Relaxed structures: W2GeSi3

One point defect at a time was put into W2GeSi3: Si vacancy (next to 2 Ge, 3 Si and 5 W); Ge-on-Si antisite (next to 1 Ge, 4 Si and 5 W); H interstitial. The perfect cell has 24 atoms. Its lattice was held, and the atoms relaxed.

A neutral Ge-on-Si antisite (next to 1 Ge, 4 Si and 5 W) in W2GeSi3 (Cmmm), 24-atom cell, relaxed in PBEsol:
24
Lattice="0 6.4582 0 6.4586 0 0 3.2293 0 -7.905" pbc="T T T"
W 6.459 1.615 -7.883
W 3.229 4.844 -7.901
Si 4.872 0.001 -6.611
Si 8.046 0.001 -6.611
Si 4.872 3.228 -6.611
Si 8.046 3.228 -6.611
Ge 3.229 1.615 -5.288
Si 6.459 1.615 -5.264
Ge 3.229 4.844 -5.277
Si 6.459 4.844 -5.272
W 4.855 3.24 -3.966
W 8.063 3.24 -3.966
W 4.855 6.447 -3.966
W 8.063 6.447 -3.966
Ge 3.229 1.615 -2.631
Ge 6.459 1.615 -2.637
Si 3.229 4.844 -2.649
Ge 6.459 4.844 -2.635
Si 1.622 3.244 -1.277
Si 4.837 3.244 -1.277
Si 1.622 6.443 -1.277
Si 4.837 6.443 -1.277
W 6.459 1.615 -0.003
W 3.229 4.844 -0.005

A neutral H interstitial in W2GeSi3 (Cmmm), 24-atom cell, relaxed in PBEsol:
{"group": "Amm2", "cell": {"a": 6.458, "b": 6.459, "c": 15.81}, "sites": [["Ge", "4c", 0.2494, 0, 0.836], ["Ge", "4c", 0.2526, 0, 0.1694], ["H", "2a", 0, 0, 0.0578], ["Si", "4c", 0.2496, 0, 0.3353], ["Si", "4c", 0.2564, 0, 0.6709], ["Si", "4d", 0, 0.2268, 0.5872], ["Si", "4d", 0, 0.2446, 0.4199], ["Si", "4e", 0.5, 0.2462, 0.4202], ["Si", "4e", 0.5, 0.2465, 0.584], ["W", "4c", 0.2504, 0, 0.5025], ["W", "4c", 0.2525, 0, 0.002], ["W", "4d", 0, 0.2496, 0.752], ["W", "4e", 0.5, 0.2492, 0.2527]]}
